Relaxed structures: In2AlAs3

In In2AlAs3, one Al atom in 4 (site 1 of 2) was replaced by Fe or Sn. All runs used one cell of 24 atoms, in which the atoms and the lattice relaxed.

In2AlAs3 (Pm), relaxed in r2SCAN:
{"group": "Pm", "cell": {"a": 7.303, "b": 4.213, "c": 10.315, "beta": 90.03}, "sites": [["Al", "1a", 0.6637, 0, 0.4227], ["Al", "1b", 0.502, 0.5, 0.743], ["As", "1a", 0.3509, 0, 0.3316], ["As", "1a", 0.6514, 0, 0.6626], ["As", "1a", 0.9976, 0, 0.0051], ["As", "1b", 0.1801, 0.5, 0.671], ["As", "1b", 0.5045, 0.5, 0.9811], ["As", "1b", 0.8174, 0.5, 0.3486], ["In", "1a", 0.34, 0, 0.076], ["In", "1a", 0.9952, 0, 0.7502], ["In", "1b", 0.1696, 0.5, 0.4161], ["In", "1b", 0.8275, 0.5, 0.0921]]}

In2AlAs3 (Pm), relaxed in PBEsol:
{"group": "Pm", "cell": {"a": 7.28, "b": 4.204, "c": 10.283, "beta": 90.01}, "sites": [["Al", "1a", 0.6641, 0, 0.4224], ["Al", "1b", 0.5022, 0.5, 0.743], ["As", "1a", 0.3504, 0, 0.3314], ["As", "1a", 0.6517, 0, 0.6628], ["As", "1a", 0.9974, 0, 0.005], ["As", "1b", 0.1794, 0.5, 0.671], ["As", "1b", 0.5045, 0.5, 0.9816], ["As", "1b", 0.818, 0.5, 0.3484], ["In", "1a", 0.3399, 0, 0.076], ["In", "1a", 0.9951, 0, 0.7502], ["In", "1b", 0.1698, 0.5, 0.416], ["In", "1b", 0.8276, 0.5, 0.0922]]}

Fe substituting for Al (site 1 of 2) in In2AlAs3 (Pm), 1 in 4, spin-polarized, relaxed in r2SCAN:
24
Lattice="-7.2965 4.22 -0.0018 7.2965 4.22 0.0018 -0.0026 4.22 -10.2912" pbc="T T T"
As -3.62 6.33 -10.101
As 3.676 6.33 -10.099
In -0.041 4.22 -7.722
In -0.042 8.44 -7.707
Al -3.636 6.329 -7.643
Al 3.66 6.331 -7.642
As -5.989 6.333 -6.905
As 1.308 6.328 -6.903
As -2.556 8.44 -6.799
As 4.748 8.44 -6.816
Al -2.449 4.22 -4.344
In -6.064 6.34 -4.275
In 1.233 6.32 -4.273
Fe -2.422 8.44 -4.342
As -1.346 6.334 -3.599
As 5.95 6.326 -3.597
As -4.741 4.22 -3.419
As 2.602 4.22 -3.426
In -1.259 2.111 -0.954
In -1.259 6.33 -0.954
In -4.816 4.22 -0.786
In 2.482 4.22 -0.787
As -0.019 4.22 -0.051
As -0.021 8.44 -0.059

Fe substituting for Al (site 1 of 2) in In2AlAs3 (Pm), 1 in 4, spin-polarized, relaxed in PBEsol:
24
Lattice="-7.2264 4.2026 0.0041 7.2264 4.2026 -0.0041 0.0058 4.2026 -10.2653" pbc="T T T"
As -3.575 6.306 -10.067
As 3.651 6.302 -10.071
In -0.034 4.203 -7.704
In -0.04 8.405 -7.697
Al -3.579 6.311 -7.611
Al 3.647 6.297 -7.615
As -5.927 6.306 -6.877
As 1.299 6.302 -6.881
As 4.711 8.405 -6.795
As -2.516 8.405 -6.725
Al -2.419 4.203 -4.321
In -6.014 6.325 -4.254
In 1.212 6.282 -4.258
Fe -2.384 8.405 -4.346
As 5.852 6.254 -3.606
As -1.374 6.353 -3.602
As -4.708 4.203 -3.399
As 2.656 4.203 -3.435
In -1.248 2.102 -0.973
In -1.248 6.303 -0.973
In -4.772 4.203 -0.78
In 2.471 4.203 -0.804
As -0.018 4.203 -0.061
As -0.032 8.405 -0.056

Sn substituting for Al (site 1 of 2) in In2AlAs3 (Pm), 1 in 4, relaxed in r2SCAN:
24
Lattice="-7.3422 4.2831 0.001 7.3422 4.2831 -0.001 0.0013 4.2831 -10.3923" pbc="T T T"
As -3.656 6.435 -10.214
As 3.686 6.414 -10.215
In -0.055 4.283 -7.812
Al -3.689 6.41 -7.75
Al 3.654 6.439 -7.751
In -0.002 8.566 -7.784
As -6.039 6.442 -6.973
As 1.303 6.407 -6.974
As -2.577 8.566 -7.041
As 4.753 8.566 -6.909
Al -2.526 4.283 -4.418
Sn -2.331 8.566 -4.367
In -6.079 6.447 -4.337
In 1.263 6.402 -4.338
As -1.274 2.351 -3.548
As -4.812 4.283 -3.461
As -1.274 6.215 -3.548
As 2.532 4.283 -3.418
In -1.257 2.18 -0.897
In -1.257 6.386 -0.897
In -4.865 4.283 -0.802
In 2.514 4.283 -0.777
As -0.042 8.566 -0.07
As 0.016 4.283 -0.01

Sn substituting for Al (site 1 of 2) in In2AlAs3 (Pm), 1 in 4, relaxed in PBEsol:
24
Lattice="-7.3606 4.2482 0.0063 7.3606 4.2482 -0.0063 0.0089 4.2482 -10.3822" pbc="T T T"
As -3.644 6.377 -10.198
As 3.716 6.368 -10.204
In -0.031 4.248 -7.797
In 0.011 8.496 -7.787
Al -3.678 6.346 -7.733
Al 3.683 6.399 -7.739
As -6.03 6.384 -6.97
As 1.33 6.361 -6.977
As -2.558 8.496 -7.029
As 4.803 8.496 -6.9
Al -2.497 4.248 -4.411
In 1.27 6.398 -4.353
Sn -2.477 8.496 -4.375
In -6.09 6.346 -4.346
As -1.271 2.245 -3.561
As -1.271 6.251 -3.561
As -4.772 4.248 -3.435
As 2.445 4.248 -3.387
In -1.263 2.135 -0.905
In -1.263 6.361 -0.905
In -4.865 4.248 -0.786
In 2.496 4.248 -0.749
As -0.016 8.496 -0.055
As -0.01 4.248 -0.026
